Relaxed structures: Au4InAg

Biaxial strain was applied to Au4InAg in the (0001) plane. Positive strain is tensile. The atoms and the rest of the lattice relaxed, so that the only stress is the imposed one.

Au4InAg (R3), relaxed in PBEsol (GPAW):
{"group": "R3", "cell": {"a": 5.043, "c": 14.421}, "sites": [["Ag", "3a", 0, 0, 0.9983], ["Au", "3a", 0, 0, 0.3342], ["Au", "9b", 0.0023, 0.6669, 0.8333], ["In", "3a", 0, 0, 0.6674]]}

Au4InAg (R3), -1% biaxial strain in the (0001) plane, relaxed in PBEsol (GPAW):
{"group": "R3", "cell": {"a": 4.993, "c": 14.579}, "sites": [["Ag", "3a", 0, 0, 0.0019], ["Au", "3a", 0, 0, 0.6655], ["Au", "9b", 0.0002, 0.6688, 0.8333], ["In", "3a", 0, 0, 0.3326]]}

Au4InAg (R3), +1% biaxial strain in the (0001) plane, relaxed in PBEsol (GPAW):
{"group": "R3", "cell": {"a": 5.094, "c": 14.256}, "sites": [["Ag", "3a", 0, 0, 0.9986], ["Au", "3a", 0, 0, 0.334], ["Au", "9b", 0.0024, 0.6669, 0.8333], ["In", "3a", 0, 0, 0.6674]]}

Au4InAg (R3), +2% biaxial strain in the (0001) plane, relaxed in PBEsol (GPAW):
{"group": "R3", "cell": {"a": 5.145, "c": 14.076}, "sites": [["Ag", "3a", 0, 0, 0.9989], ["Au", "3a", 0, 0, 0.3337], ["Au", "9b", 0.0025, 0.667, 0.8333], ["In", "3a", 0, 0, 0.6674]]}

Au4InAg (R3), +2% biaxial strain in the (0001) plane, other dimensions held, relaxed in PBEsol (GPAW):
{"group": "R3", "cell": {"a": 5.145, "c": 14.422}, "sites": [["Ag", "3a", 0, 0, 0.9981], ["Au", "3a", 0, 0, 0.3342], ["Au", "9b", 0.0001, 0.6697, 0.1667], ["In", "3a", 0, 0, 0.6676]]}
